Orthorhombic LiCdBi from first principles

LiCdBi was built from CuZnBi (Cmcm) by replacing Cu by Li, then replacing Zn by Cd.

VASP relaxed the cell in r2SCAN+rVV10, with PBE PAW potentials (Li_sv, Cd, Bi_d), a 520 eV cutoff, Gaussian smearing of 0.1 eV.

Computing times, on virtual CPUs of a shared AMD EPYC server
Method | k-points | One run
r2SCAN+rVV10 (VASP) | 13×9×13 | 7.2 min on 16 CPUs
One run is the wall time to compute the 6-atom cell from scratch, at fixed geometry with those k-points, plus any analysis of its bands, orbitals and charges, which differs between methods.

A machine-learned potential finds that this structure, once disturbed, distorts and gains at least 14 meV per atom. The density of states is a broadened average over interpolated bands, and can be 20% or more from the value at the Fermi level itself.

The crystal is orthorhombic (Cmcm). Its primitive cell in extended XYZ format, in Å:
6
Lattice="3.1491 0 0 0 0 4.7017 1.5745 -9.6825 0" pbc="T T T"
Li 1.575 -8.757 3.526
Li 3.149 -0.925 1.175
Cd 1.575 -1.593 3.526
Cd 3.149 -8.09 1.175
Bi 3.149 -6.177 3.526
Bi 1.575 -3.506 1.175

Property | r2SCAN+rVV10
Formation energy (eV/atom) | −0.130
Volume per atom (Å³) | 23.89
Density of states at E_F (states/eV per atom) | 0.39

It has no band gap in r2SCAN+rVV10, and the states at the Fermi level are mainly Bi p and Cd p.